Relaxed structures: SrAl2B2O7

In SrAl2B2O7, every O atom was replaced by S or Se. Each began in the structure of SrAl2B2O7, and the atoms and the lattice relaxed within its symmetry.

SrAl2B2O7 (R32), relaxed in PW91 (VASP):
{"group": "R32", "cell": {"a": 4.937, "c": 24.331}, "sites": [["Al", "6c", 0, 0, 0.4306], ["B", "6c", 0, 0, 0.2648], ["O", "3b", 0, 0, 0.5], ["O", "18f", 0.0298, 0.6096, 0.9339], ["Sr", "3a", 0, 0, 0]]}

SrAl2B2O7 (R32), relaxed in rSCAN (GPAW):
{"group": "R32", "cell": {"a": 4.901, "c": 24.157}, "sites": [["Al", "6c", 0, 0, 0.4303], ["B", "6c", 0, 0, 0.2652], ["O", "3b", 0, 0, 0.5], ["O", "18f", 0.0298, 0.6091, 0.9343], ["Sr", "3a", 0, 0, 0]]}

SrAl2B2O7 (R32), relaxed in PBE+D3(BJ) (CP2K):
{"group": "R32", "cell": {"a": 4.926, "c": 24.296}, "sites": [["Al", "6c", 0, 0, 0.4308], ["B", "6c", 0, 0, 0.2646], ["O", "3b", 0, 0, 0.5], ["O", "18f", 0.0285, 0.609, 0.9341], ["Sr", "3a", 0, 0, 0]]}

SrAl2B2S7 (R32), unstable to distortion according to a learned potential, relaxed in PBEsol (Quantum ESPRESSO):
{"group": "R32", "cell": {"a": 5.958, "c": 30.783}, "sites": [["Al", "6c", 0, 0, 0.4303], ["B", "6c", 0, 0, 0.2626], ["S", "3b", 0, 0, 0.5], ["S", "18f", 0.0103, 0.7014, 0.7359], ["Sr", "3a", 0, 0, 0]]}

SrAl2B2S7 (R32), unstable to distortion according to a learned potential, relaxed in PW91 (VASP):
{"group": "R32", "cell": {"a": 6.03, "c": 31.017}, "sites": [["Al", "6c", 0, 0, 0.4306], ["B", "6c", 0, 0, 0.2624], ["S", "3b", 0, 0, 0.5], ["S", "18f", 0.0042, 0.7008, 0.7357], ["Sr", "3a", 0, 0, 0]]}

SrAl2B2S7 (R32), unstable to distortion according to a learned potential, relaxed in rSCAN (GPAW):
{"group": "R32", "cell": {"a": 6.0, "c": 30.851}, "sites": [["Al", "6c", 0, 0, 0.4306], ["B", "6c", 0, 0, 0.2624], ["S", "3b", 0, 0, 0.5], ["S", "18f", 0.0024, 0.6995, 0.7355], ["Sr", "3a", 0, 0, 0]]}

SrAl2B2S7 (R32), unstable to distortion according to a learned potential, relaxed in PBE+D3(BJ) (CP2K):
{"group": "R32", "cell": {"a": 5.963, "c": 30.917}, "sites": [["Al", "6c", 0, 0, 0.4309], ["B", "6c", 0, 0, 0.2621], ["S", "3b", 0, 0, 0.5], ["S", "18f", 0.0093, 0.7005, 0.7362], ["Sr", "3a", 0, 0, 0]]}

SrAl2B2Se7 (R32), unstable to distortion according to a learned potential, relaxed in PBEsol (Quantum ESPRESSO):
{"group": "R32", "cell": {"a": 6.28, "c": 32.29}, "sites": [["Al", "6c", 0, 0, 0.4296], ["B", "6c", 0, 0, 0.2628], ["Se", "3b", 0, 0, 0.5], ["Se", "18f", 0.0121, 0.6422, 0.404], ["Sr", "3a", 0, 0, 0]]}

SrAl2B2Se7 (R32), unstable to distortion according to a learned potential, relaxed in PW91 (VASP):
{"group": "R32", "cell": {"a": 6.372, "c": 32.635}, "sites": [["Al", "6c", 0, 0, 0.4299], ["B", "6c", 0, 0, 0.2627], ["Se", "3b", 0, 0, 0.5], ["Se", "18f", 0.0175, 0.6488, 0.4036], ["Sr", "3a", 0, 0, 0]]}

SrAl2B2Se7 (R32), unstable to distortion according to a learned potential, relaxed in rSCAN (GPAW):
{"group": "R32", "cell": {"a": 6.332, "c": 32.397}, "sites": [["Al", "6c", 0, 0, 0.43], ["B", "6c", 0, 0, 0.2626], ["Se", "3b", 0, 0, 0.5], ["Se", "18f", 0.0143, 0.7003, 0.7365], ["Sr", "3a", 0, 0, 0]]}

SrAl2B2Se7 (R32), unstable to distortion according to a learned potential, relaxed in PBE+D3(BJ) (CP2K):
{"group": "R32", "cell": {"a": 6.314, "c": 32.312}, "sites": [["Al", "6c", 0, 0, 0.4296], ["B", "6c", 0, 0, 0.2629], ["Se", "3b", 0, 0, 0.5], ["Se", "18f", 0.0125, 0.6428, 0.4043], ["Sr", "3a", 0, 0, 0]]}
